Relaxed structures: MgPb6S7

In MgPb6S7, one S atom in 14 (site 4 of 4) was replaced by P, Sb or Te. All runs used one cell of 28 atoms, in which the atoms and the lattice relaxed.

MgPb6S7 (P-1), relaxed in HISS:
{"group": "P-1", "cell": {"a": 5.9, "b": 7.209, "c": 9.257, "alpha": 82.23, "beta": 90.0, "gamma": 65.85}, "sites": [["Mg", "1a", 0, 0, 0], ["Pb", "2i", 0.1371, 0.7258, 0.4125], ["Pb", "2i", 0.2885, 0.423, 0.8595], ["Pb", "2i", 0.4323, 0.1352, 0.2794], ["S", "1d", 0.5, 0, 0], ["S", "2i", 0.0624, 0.8751, 0.7444], ["S", "2i", 0.1913, 0.617, 0.1345], ["S", "2i", 0.3639, 0.2725, 0.5797]]}

P substituting for S (site 4 of 4) in MgPb6S7 (P-1), 1 in 14, relaxed in r2SCAN:
{"group": "P-1", "cell": {"a": 7.208, "b": 10.904, "c": 10.991, "alpha": 60.75, "beta": 84.15, "gamma": 71.29}, "sites": [["Mg", "2i", 0.2596, 0.2404, 0.2601], ["P", "1f", 0.5, 0, 0.5], ["Pb", "2i", 0.2428, 0.3959, 0.827], ["Pb", "2i", 0.2462, 0.6761, 0.9642], ["Pb", "2i", 0.2466, 0.5305, 0.3891], ["Pb", "2i", 0.2498, 0.973, 0.1089], ["Pb", "2i", 0.2592, 0.8271, 0.5338], ["Pb", "2i", 0.2622, 0.1021, 0.6704], ["S", "1c", 0, 0.5, 0], ["S", "2i", 0.0014, 0.2199, 0.8591], ["S", "2i", 0.0236, 0.3499, 0.4103], ["S", "2i", 0.0279, 0.087, 0.2776], ["S", "2i", 0.4724, 0.4147, 0.223], ["S", "2i", 0.4745, 0.1536, 0.0893], ["S", "2i", 0.4955, 0.2797, 0.6416]]}

P substituting for S (site 4 of 4) in MgPb6S7 (P-1), 1 in 14, relaxed in PBEsol:
{"group": "P-1", "cell": {"a": 7.113, "b": 10.782, "c": 10.855, "alpha": 60.71, "beta": 84.05, "gamma": 71.25}, "sites": [["Mg", "2i", 0.2586, 0.2415, 0.2589], ["P", "1f", 0.5, 0, 0.5], ["Pb", "2i", 0.246, 0.5332, 0.3918], ["Pb", "2i", 0.2464, 0.3965, 0.8254], ["Pb", "2i", 0.2474, 0.6762, 0.964], ["Pb", "2i", 0.2512, 0.969, 0.107], ["Pb", "2i", 0.2568, 0.8274, 0.5345], ["Pb", "2i", 0.2585, 0.1018, 0.6718], ["S", "1c", 0, 0.5, 0], ["S", "2i", 0.0013, 0.2171, 0.8577], ["S", "2i", 0.0196, 0.3504, 0.4131], ["S", "2i", 0.0251, 0.086, 0.2783], ["S", "2i", 0.4757, 0.4162, 0.2214], ["S", "2i", 0.4788, 0.1529, 0.0863], ["S", "2i", 0.4962, 0.2824, 0.6429]]}

Sb substituting for S (site 4 of 4) in MgPb6S7 (P-1), 1 in 14, relaxed in r2SCAN:
{"group": "P-1", "cell": {"a": 7.229, "b": 11.033, "c": 11.1, "alpha": 60.46, "beta": 84.19, "gamma": 71.2}, "sites": [["Mg", "2i", 0.2433, 0.2578, 0.2422], ["Pb", "2i", 0.2438, 0.8161, 0.539], ["Pb", "2i", 0.2462, 0.393, 0.8266], ["Pb", "2i", 0.248, 0.9745, 0.1117], ["Pb", "2i", 0.2503, 0.6781, 0.962], ["Pb", "2i", 0.251, 0.5288, 0.3871], ["Pb", "2i", 0.2541, 0.1084, 0.6811], ["S", "1c", 0, 0.5, 0], ["S", "2i", 0.0027, 0.7787, 0.1374], ["S", "2i", 0.0201, 0.3558, 0.409], ["S", "2i", 0.0234, 0.0912, 0.2761], ["S", "2i", 0.4747, 0.4158, 0.2221], ["S", "2i", 0.4767, 0.152, 0.0861], ["S", "2i", 0.4967, 0.2815, 0.6427], ["Sb", "1f", 0.5, 0, 0.5]]}

Sb substituting for S (site 4 of 4) in MgPb6S7 (P-1), 1 in 14, relaxed in PBEsol:
{"group": "P-1", "cell": {"a": 7.151, "b": 10.899, "c": 10.948, "alpha": 60.35, "beta": 84.09, "gamma": 71.19}, "sites": [["Mg", "2i", 0.2421, 0.2594, 0.2406], ["Pb", "2i", 0.2405, 0.818, 0.5385], ["Pb", "2i", 0.2475, 0.1077, 0.6824], ["Pb", "2i", 0.2499, 0.3936, 0.8251], ["Pb", "2i", 0.2509, 0.9694, 0.1092], ["Pb", "2i", 0.2512, 0.5312, 0.3904], ["Pb", "2i", 0.2521, 0.6775, 0.9621], ["S", "1c", 0, 0.5, 0], ["S", "2i", 0.0029, 0.7818, 0.1389], ["S", "2i", 0.0178, 0.3556, 0.4135], ["S", "2i", 0.0219, 0.0873, 0.2781], ["S", "2i", 0.4775, 0.4177, 0.2199], ["S", "2i", 0.4807, 0.1515, 0.0831], ["S", "2i", 0.4972, 0.2835, 0.6436], ["Sb", "1f", 0.5, 0, 0.5]]}

Te substituting for S (site 4 of 4) in MgPb6S7 (P-1), 1 in 14, relaxed in r2SCAN:
{"group": "P-1", "cell": {"a": 7.27, "b": 11.1, "c": 11.127, "alpha": 115.44, "beta": 95.99, "gamma": 109.08}, "sites": [["Mg", "2i", 0.0027, 0.7643, 0.7638], ["Pb", "2i", 0.1366, 0.8926, 0.1744], ["Pb", "2i", 0.1419, 0.388, 0.6844], ["Pb", "2i", 0.2743, 0.5244, 0.1141], ["Pb", "2i", 0.2791, 0.0254, 0.6134], ["Pb", "2i", 0.4296, 0.1778, 0.0384], ["Pb", "2i", 0.4472, 0.6855, 0.5388], ["S", "1a", 0, 0, 0], ["S", "2i", 0.1152, 0.1459, 0.405], ["S", "2i", 0.1272, 0.6531, 0.9109], ["S", "2i", 0.271, 0.78, 0.3551], ["S", "2i", 0.2802, 0.2789, 0.8636], ["S", "2i", 0.3845, 0.4089, 0.2781], ["S", "2i", 0.3896, 0.9153, 0.7791], ["Te", "1g", 0, 0.5, 0.5]]}

Te substituting for S (site 4 of 4) in MgPb6S7 (P-1), 1 in 14, relaxed in PBEsol:
{"group": "P-1", "cell": {"a": 7.182, "b": 10.954, "c": 10.977, "alpha": 60.13, "beta": 83.92, "gamma": 70.9}, "sites": [["Mg", "2i", 0.2383, 0.2643, 0.2359], ["Pb", "2i", 0.2364, 0.8149, 0.5384], ["Pb", "2i", 0.2419, 0.1104, 0.6856], ["Pb", "2i", 0.247, 0.3936, 0.8244], ["Pb", "2i", 0.2518, 0.9703, 0.111], ["Pb", "2i", 0.253, 0.5297, 0.3897], ["Pb", "2i", 0.2537, 0.6774, 0.9612], ["S", "1c", 0, 0.5, 0], ["S", "2i", 0.004, 0.7821, 0.1369], ["S", "2i", 0.023, 0.0871, 0.2793], ["S", "2i", 0.0284, 0.3538, 0.4082], ["S", "2i", 0.4765, 0.4179, 0.2201], ["S", "2i", 0.4778, 0.153, 0.0864], ["S", "2i", 0.4932, 0.2828, 0.6449], ["Te", "1f", 0.5, 0, 0.5]]}

Te substituting for S (site 4 of 4) in MgPb6S7 (P-1), 1 in 14, relaxed in HISS:
{"group": "P-1", "cell": {"a": 7.234, "b": 11.065, "c": 11.107, "alpha": 115.5, "beta": 95.96, "gamma": 108.86}, "sites": [["Mg", "2i", 0.0029, 0.7647, 0.7639], ["Pb", "2i", 0.1338, 0.8918, 0.1739], ["Pb", "2i", 0.1389, 0.3874, 0.6838], ["Pb", "2i", 0.2715, 0.5213, 0.1161], ["Pb", "2i", 0.2762, 0.0225, 0.615], ["Pb", "2i", 0.4276, 0.1782, 0.0383], ["Pb", "2i", 0.4459, 0.6863, 0.54], ["S", "1a", 0, 0, 0], ["S", "2i", 0.114, 0.144, 0.4035], ["S", "2i", 0.1254, 0.6509, 0.9095], ["S", "2i", 0.2665, 0.7774, 0.3556], ["S", "2i", 0.2753, 0.2762, 0.8642], ["S", "2i", 0.3824, 0.4061, 0.2767], ["S", "2i", 0.3879, 0.913, 0.7774], ["Te", "1g", 0, 0.5, 0.5]]}
